Relaxed structures: HfPd2Ag

One point defect at a time was put into HfPd2Ag: Ag vacancy; Ag-on-Hf antisite; H interstitial. The perfect cell has 32 atoms. Its lattice was held, and the atoms relaxed.

A neutral Ag vacancy in HfPd2Ag (P4/mmm), 32-atom cell, relaxed in r2SCAN:
{"group": "I4/mmm", "cell": {"a": 9.659, "c": 11.571}, "sites": [["Ag", "2a", 0, 0, 0], ["Ag", "4c", 0, 0.5, 0], ["Ag", "8h", 0.2496, 0.2496, 0], ["Hf", "4d", 0, 0.5, 0.25], ["Hf", "4e", 0, 0, 0.2575], ["Hf", "8f", 0.25, 0.25, 0.25], ["Pd", "16n", 0, 0.2476, 0.3761], ["Pd", "16n", 0, 0.2494, 0.1275]]}

A neutral Ag vacancy in HfPd2Ag (P4/mmm), 32-atom cell, relaxed in PBEsol:
{"group": "I4/mmm", "cell": {"a": 9.6, "c": 11.447}, "sites": [["Ag", "2a", 0, 0, 0], ["Ag", "4c", 0, 0.5, 0], ["Ag", "8h", 0.2495, 0.2495, 0], ["Hf", "4d", 0, 0.5, 0.25], ["Hf", "4e", 0, 0, 0.2571], ["Hf", "8f", 0.25, 0.25, 0.25], ["Pd", "16n", 0, 0.2476, 0.3765], ["Pd", "16n", 0, 0.2494, 0.1268]]}

A neutral Ag-on-Hf antisite in HfPd2Ag (P4/mmm), 32-atom cell, relaxed in r2SCAN:
{"group": "I4/mmm", "cell": {"a": 9.659, "c": 11.571}, "sites": [["Ag", "2a", 0, 0, 0], ["Ag", "4d", 0, 0.5, 0.25], ["Ag", "4e", 0, 0, 0.2463], ["Ag", "8f", 0.25, 0.25, 0.25], ["Hf", "2b", 0, 0, 0.5], ["Hf", "4c", 0, 0.5, 0], ["Hf", "8h", 0.2456, 0.2456, 0], ["Pd", "16n", 0, 0.2499, 0.3774], ["Pd", "16n", 0, 0.2577, 0.1245]]}

A neutral Ag-on-Hf antisite in HfPd2Ag (P4/mmm), 32-atom cell, relaxed in PBEsol:
{"group": "I4/mmm", "cell": {"a": 9.6, "c": 11.447}, "sites": [["Ag", "2a", 0, 0, 0], ["Ag", "4d", 0, 0.5, 0.25], ["Ag", "4e", 0, 0, 0.247], ["Ag", "8f", 0.25, 0.25, 0.25], ["Hf", "2b", 0, 0, 0.5], ["Hf", "4c", 0, 0.5, 0], ["Hf", "8h", 0.2454, 0.2454, 0], ["Pd", "16n", 0, 0.2502, 0.3769], ["Pd", "16n", 0, 0.2566, 0.1251]]}

A neutral H interstitial in HfPd2Ag (P4/mmm), 32-atom cell, relaxed in r2SCAN:
{"group": "Fmm2", "cell": {"a": 13.66, "b": 13.66, "c": 11.571}, "sites": [["Ag", "8d", 0.1189, 0, 0.377], ["Ag", "8d", 0.1223, 0, 0.8793], ["Ag", "16e", 0.1308, 0.2495, 0.3771], ["H", "4a", 0, 0, 0.7406], ["Hf", "8d", 0.1228, 0, 0.128], ["Hf", "8d", 0.1255, 0, 0.625], ["Hf", "16e", 0.1273, 0.2494, 0.1267], ["Pd", "8c", 0, 0.1302, 0.5038], ["Pd", "8c", 0, 0.1308, 0.2508], ["Pd", "8c", 0, 0.1311, 0.004], ["Pd", "8c", 0, 0.1337, 0.7533], ["Pd", "16e", 0.2499, 0.1201, 0.2506], ["Pd", "16e", 0.25, 0.1206, 0.0029]]}

A neutral H interstitial in HfPd2Ag (P4/mmm), 32-atom cell, relaxed in PBEsol:
{"group": "Fmm2", "cell": {"a": 13.577, "b": 13.577, "c": 11.447}, "sites": [["Ag", "8d", 0.1172, 0, 0.3768], ["Ag", "8d", 0.1205, 0, 0.8788], ["Ag", "16e", 0.1325, 0.2495, 0.377], ["H", "4a", 0, 0, 0.7456], ["Hf", "8d", 0.122, 0, 0.1278], ["Hf", "8d", 0.125, 0, 0.6246], ["Hf", "16e", 0.128, 0.2495, 0.1266], ["Pd", "8c", 0, 0.1317, 0.5033], ["Pd", "8c", 0, 0.1323, 0.2514], ["Pd", "8c", 0, 0.1325, 0.0033], ["Pd", "8c", 0, 0.1346, 0.7538], ["Pd", "16e", 0.2498, 0.1186, 0.251], ["Pd", "16e", 0.2499, 0.119, 0.0021]]}
